Relaxed structures: Y3Fe2Ge7

In Y3Fe2Ge7, one Ge atom in 14 (site 4 of 4) was replaced by Si or Sb. All runs used one cell of 24 atoms, in which the atoms and the lattice relaxed.

Y3Fe2Ge7 (P2/m), relaxed in r2SCAN+rVV10:
{"group": "P2/m", "cell": {"a": 4.167, "b": 4.196, "c": 12.598, "beta": 99.51}, "sites": [["Fe", "2m", 0.1268, 0, 0.254], ["Ge", "1e", 0.5, 0.5, 0], ["Ge", "2m", 0.2188, 0, 0.4376], ["Ge", "2m", 0.4106, 0, 0.8209], ["Ge", "2n", 0.0899, 0.5, 0.1798], ["Y", "1a", 0, 0, 0], ["Y", "2n", 0.3152, 0.5, 0.6305]]}

Y3Fe2Ge7 (P2/m), relaxed in HSE06:
{"group": "P2/m", "cell": {"a": 4.148, "b": 4.207, "c": 12.59, "beta": 99.44}, "sites": [["Fe", "2m", 0.1267, 0, 0.2533], ["Ge", "1e", 0.5, 0.5, 0], ["Ge", "2m", 0.2186, 0, 0.437], ["Ge", "2m", 0.4097, 0, 0.8199], ["Ge", "2n", 0.0911, 0.5, 0.1817], ["Y", "1a", 0, 0, 0], ["Y", "2n", 0.3149, 0.5, 0.63]]}

Si substituting for Ge (site 4 of 4) in Y3Fe2Ge7 (P2/m), 1 in 14, relaxed in r2SCAN:
24
Lattice="4.1798 0.0006 4.1849 4.1798 0.0006 -4.1849 -2.0881 12.4622 0" pbc="T T T"
Y 4.179 0.002 -4.174
Ge 2.09 0.048 -2.092
Si 4.183 2.297 -2.092
Y 2.102 4.593 -2.092
Y 4.183 7.85 -2.092
Ge 2.09 10.21 -2.092
Y 4.179 0.002 -0.011
Ge 2.09 2.225 0.001
Ge 6.27 2.225 -0.001
Fe 0 3.148 0.044
Fe 4.18 3.149 -0.044
Ge 0.001 5.444 -0.003
Ge 4.181 5.445 0.003
Ge 2.091 7.001 -0.001
Ge 6.27 7.002 0.001
Fe 2.092 9.29 0.002
Fe 6.271 9.291 -0.002
Ge 0.001 10.223 -0.002
Ge 4.181 10.224 0.002
Ge 2.088 0.051 2.092
Ge 4.179 2.245 2.092
Y 2.08 4.594 2.092
Y 4.178 7.846 2.092
Ge 2.092 10.23 2.092

Si substituting for Ge (site 4 of 4) in Y3Fe2Ge7 (P2/m), 1 in 14, relaxed in PBEsol:
24
Lattice="4.1598 0.0004 4.1458 4.1598 0.0004 -4.1458 -2.0787 12.3441 0" pbc="T T T"
Y 4.16 0.004 -4.137
Ge 2.085 0.043 -2.073
Si 4.16 2.242 -2.073
Y 2.094 4.538 -2.073
Y 4.162 7.787 -2.073
Ge 2.081 10.143 -2.073
Y 4.16 0.004 -0.009
Ge 2.08 2.188 0.001
Ge 6.24 2.188 -0.001
Fe 0 3.115 0.04
Fe 4.16 3.116 -0.04
Ge 0.001 5.395 -0.004
Ge 4.161 5.395 0.004
Ge 2.08 6.933 -0.001
Ge 6.24 6.933 0.001
Fe 2.081 9.206 0.002
Fe 6.241 9.206 -0.002
Ge 0.001 10.146 0
Ge 4.161 10.146 0
Ge 2.074 0.038 2.073
Ge 4.16 2.204 2.073
Y 2.067 4.538 2.073
Y 4.159 7.785 2.073
Ge 2.081 10.158 2.073

Si substituting for Ge (site 4 of 4) in Y3Fe2Ge7 (P2/m), 1 in 14, relaxed in r2SCAN+rVV10:
24
Lattice="4.1637 0.0017 4.1707 4.1637 0.0017 -4.1707 -2.0769 12.4241 0" pbc="T T T"
Y 4.16 0.003 -4.16
Ge 2.079 0.031 -2.085
Si 4.182 2.285 -2.085
Y 2.096 4.576 -2.085
Y 4.169 7.831 -2.085
Ge 2.078 10.185 -2.085
Y 4.16 0.003 -0.011
Ge 2.084 2.215 0.006
Ge 6.247 2.217 -0.006
Fe 0.001 3.14 0.043
Fe 4.165 3.141 -0.043
Ge 0.003 5.429 -0.002
Ge 4.167 5.43 0.002
Ge 2.084 6.98 -0.001
Ge 6.248 6.982 0.001
Fe 2.085 9.263 0.002
Fe 6.248 9.264 -0.002
Ge 0.002 10.197 -0.006
Ge 4.166 10.199 0.006
Ge 2.076 0.064 2.085
Ge 4.161 2.236 2.085
Y 2.076 4.583 2.085
Y 4.164 7.824 2.085
Ge 2.091 10.204 2.085

Si substituting for Ge (site 4 of 4) in Y3Fe2Ge7 (P2/m), 1 in 14, relaxed in HSE06:
24
Lattice="4.1494 0.0031 4.1774 4.1494 0.0031 -4.1774 -2.0655 12.4108 0" pbc="T T T"
Y 4.147 0.005 -4.16
Si 4.168 2.32 -2.089
Y 2.09 4.579 -2.089
Y 4.16 7.818 -2.089
Ge 2.074 10.144 -2.089
Y 4.147 0.005 -0.018
Ge 2.079 2.227 0.004
Ge 6.228 2.23 -0.004
Fe 0.004 3.13 0.049
Fe 4.153 3.133 -0.049
Ge 0.005 5.416 -0.002
Ge 4.155 5.419 0.002
Ge 2.079 6.979 -0.003
Ge 6.229 6.982 0.003
Fe 2.08 9.261 0.001
Fe 6.229 9.264 -0.001
Ge 0.005 10.173 -0.006
Ge 4.154 10.176 0.006
Ge 6.21 0.033 2.089
Ge 2.081 0.063 2.089
Ge 4.148 2.252 2.089
Y 2.071 4.583 2.089
Y 4.149 7.811 2.089
Ge 2.085 10.179 2.089

Sb substituting for Ge (site 4 of 4) in Y3Fe2Ge7 (P2/m), 1 in 14, relaxed in r2SCAN:
24
Lattice="4.1881 0.0005 4.2692 4.1881 0.0005 -4.2692 -2.0926 12.5312 0" pbc="T T T"
Sb 4.188 2.219 -2.135
Y 2.047 4.669 -2.135
Y 4.183 7.912 -2.135
Ge 2.092 10.295 -2.135
Ge 4.178 12.404 -2.135
Fe 0.002 3.235 -0.091
Ge 2.096 2.294 0.005
Ge 6.284 2.294 -0.005
Ge 0.001 5.518 0.018
Ge 4.189 5.518 -0.018
Ge 2.094 7.071 0
Ge 6.282 7.072 0
Fe 2.095 9.357 -0.007
Fe 6.283 9.357 0.007
Ge 0 10.267 -0.004
Ge 4.189 10.267 0.004
Fe 4.19 3.235 0.091
Y 2.096 12.512 0.07
Ge 4.185 2.241 2.135
Y 2.139 4.671 2.135
Y 4.195 7.919 2.135
Ge 2.098 10.243 2.135
Ge 4.203 12.367 2.135
Y 2.096 12.512 4.199

Sb substituting for Ge (site 4 of 4) in Y3Fe2Ge7 (P2/m), 1 in 14, relaxed in PBEsol:
24
Lattice="4.1683 0.0004 4.2254 4.1683 0.0004 -4.2254 -2.0829 12.415 0" pbc="T T T"
Sb 4.167 2.191 -2.113
Y 2.034 4.616 -2.113
Y 4.165 7.846 -2.113
Ge 2.086 10.213 -2.113
Ge 4.168 12.301 -2.113
Fe 0.001 3.2 -0.088
Ge 2.085 2.247 0.003
Ge 6.253 2.247 -0.003
Ge 0.001 5.469 0.022
Ge 4.169 5.47 -0.022
Ge 2.084 7.001 0
Ge 6.253 7.001 0
Fe 2.085 9.272 -0.008
Fe 6.253 9.272 0.008
Ge 0.001 10.188 -0.001
Ge 4.169 10.188 0.001
Fe 4.169 3.201 0.088
Y 2.085 12.394 0.054
Ge 4.169 2.183 2.113
Y 2.133 4.616 2.113
Y 4.174 7.854 2.113
Ge 2.085 10.169 2.113
Ge 4.171 12.29 2.113
Y 2.085 12.394 4.171

Sb substituting for Ge (site 4 of 4) in Y3Fe2Ge7 (P2/m), 1 in 14, relaxed in r2SCAN+rVV10:
24
Lattice="4.1717 0.0004 4.2526 4.1717 0.0004 -4.2526 -2.0847 12.4934 0" pbc="T T T"
Sb 4.173 2.21 -2.126
Y 2.039 4.652 -2.126
Y 4.166 7.891 -2.126
Ge 2.079 10.266 -2.126
Ge 4.163 12.39 -2.126
Fe 0.003 3.224 -0.089
Ge 2.088 2.28 0.009
Ge 6.26 2.28 -0.009
Ge 0 5.501 0.018
Ge 4.172 5.501 -0.018
Ge 2.086 7.049 0.002
Ge 6.257 7.049 -0.002
Fe 2.086 9.328 -0.007
Fe 6.258 9.328 0.007
Ge 0 10.24 -0.008
Ge 4.172 10.241 0.008
Fe 4.175 3.225 0.089
Y 2.088 12.474 0.067
Ge 4.166 2.227 2.126
Y 2.13 4.656 2.126
Y 4.179 7.895 2.126
Ge 2.094 10.215 2.126
Ge 4.185 12.323 2.126
Y 2.088 12.474 4.186

Sb substituting for Ge (site 4 of 4) in Y3Fe2Ge7 (P2/m), 1 in 14, relaxed in HSE06:
24
Lattice="4.1525 0.001 4.2642 4.1525 0.001 -4.2642 -2.0734 12.4749 0" pbc="T T T"
Sb 4.16 2.22 -2.132
Y 2.029 4.646 -2.132
Y 4.148 7.871 -2.132
Ge 2.065 10.228 -2.132
Ge 4.153 12.413 -2.132
Fe 0.006 3.206 -0.086
Ge 2.082 2.285 0.01
Ge 6.234 2.286 -0.01
Ge 0.001 5.481 0.02
Ge 4.153 5.482 -0.02
Ge 2.077 7.047 0.002
Ge 6.229 7.048 -0.002
Fe 2.075 9.323 -0.007
Fe 6.228 9.324 0.007
Ge -0.001 10.213 -0.008
Ge 4.152 10.214 0.008
Fe 4.159 3.207 0.086
Y 2.081 12.458 0.059
Ge 4.142 2.241 2.132
Y 2.121 4.652 2.132
Y 4.161 7.875 2.132
Ge 2.091 10.183 2.132
Ge 4.161 12.313 2.132
Y 2.081 12.458 4.206
